Monoclinic Cs2RbKCd4Sb4 from first principles

Cs2RbKCd4Sb4 was derived from CsKCd2Sb2 (P-3m1) by replacing 50% of the K by Rb in an ordered pattern.

PBEsol: plane-wave DFT (VASP), gave the structure
HSE06: hybrid DFT (VASP), at the PBEsol geometry
PET-MAD-S 1.6: machine-learned potential, relaxed for itself
r2SCAN: meta-GGA DFT (GPAW), at the PBEsol geometry

Computing times, on virtual CPUs of a shared AMD EPYC server
Method | k-points | One run
PBEsol (VASP) | 5×5×5 | not given
r2SCAN (GPAW) | 5×5×5 | 34 min on 8 CPUs
HSE06 (VASP) | 3×3×3 | not given
CAM-B3LYP (VASP) | 3×3×3 | not given
PET-MAD-S 1.6 | n/a | under 1 s on 1 CPU
One run is the wall time to compute the 12-atom cell from scratch, at fixed geometry with those k-points, plus any analysis of its bands, orbitals and charges, which differs between methods.

Spin-orbit coupling is left out of the properties listed below, though the crystal holds Sb.

data_Cs2RbKCd4Sb4
_symmetry_space_group_name_H-M 'C2/m'
_symmetry_Int_Tables_number 12
_cell_length_a 23.711
_cell_length_b 4.821
_cell_length_c 8.323
_cell_angle_alpha 90
_cell_angle_beta 110.53
_cell_angle_gamma 90
loop_
_atom_site_label
_atom_site_fract_x
_atom_site_fract_y
_atom_site_fract_z
Rb1 0 0 0
K1 0 0.5 0.5
Cd1 0.1164 0 0.4492
Cd2 0.3836 0 0.0511
Sb1 0.1186 0 0.7844
Sb2 0.6205 0 0.2876
Cs1 0.25 0 0.2495

Property | Method and value
Band gap (eV) | PBEsol gives 0.09, HSE06 gives 0.80, r2SCAN gives 0.55
Formation energy (eV/atom) | PBEsol gives −0.371, PET-MAD-S 1.6 gives −0.536
Volume per atom (Å³) | PBEsol gives 37.12, PET-MAD-S 1.6 gives 38.33
Bulk modulus (GPa) | PET-MAD-S 1.6 gives 23

The PBEsol gap is so narrow that the bands may be crossed or inverted. CAM-B3LYP typically makes a semiconductor's gap 2.5 eV too wide. The hybrid CAM-B3LYP in the program VASP disagrees on the band gap, giving 3.49 eV.

At 0 K, PET-MAD-S 1.6 finds no imaginary vibration in a supercell of 48 atoms.